Computed properties of Pb2TiNbO6 (P4/mmm)

This crystal was modelled from Sr2TiNbO6 (P4/mmm; itself made from SrTiO3 by substitution) by replacing Sr by Pb.

Structure relaxed by PBE in the program VASP. Relaxed separately: the machine-learned potential MACE-MPA-0.

Computing times, on virtual CPUs of a shared server
Method | k-points | One run
PBE (VASP) | 7×7×4 | 5 min on 2 CPUs
r2SCAN (VASP) | 7×7×4 | 43 min on 2 CPUs
MACE-MPA-0 | n/a | under 1 s on 1 CPU
One run is the wall time to compute the 10-atom cell from scratch, at fixed geometry with those k-points, plus any analysis of its bands, orbitals and charges, which differs between methods.

The density of states is a broadened average over interpolated bands, and can be 20% or more from the value at the Fermi level itself. PBE often misses the gap of magnetic compounds like this one. The spins were started parallel, and another order may lie lower.

The crystal is tetragonal (P4/mmm). Its primitive cell in POSCAR format:
Pb2TiNbO6
1.0
4.0309 0 0
0 4.0309 0
0 0 8.0564
O Ti Pb Nb
6 1 2 1
Direct
0.5 0 0
0.5 0.5 0.7515
0 0.5 0
0.5 0 0.5
0.5 0.5 0.2485
0 0.5 0.5
0.5 0.5 0
0 0 0.7686
0 0 0.2314
0.5 0.5 0.5

At 0 K, MACE-MPA-0 finds it unstable, with imaginary vibration at the zone centre (down to 72i cm⁻¹).

Method | Formation energy (eV/atom) | Spin moment per atom (μB) | Volume per atom (Å³) | Density of states at E_F (states/eV per atom)
PBE | −2.181 | 0.03 | 13.09 | 0.25
MACE-MPA-0 | −2.265 | n/a | 13.29 | n/a

It has no band gap in PBE, and the states at the Fermi level are mainly Ti d and Nb d. With 10×10×5 k-points in place of 7×7×4, PBE gives a spin moment per atom of 0.00 μB.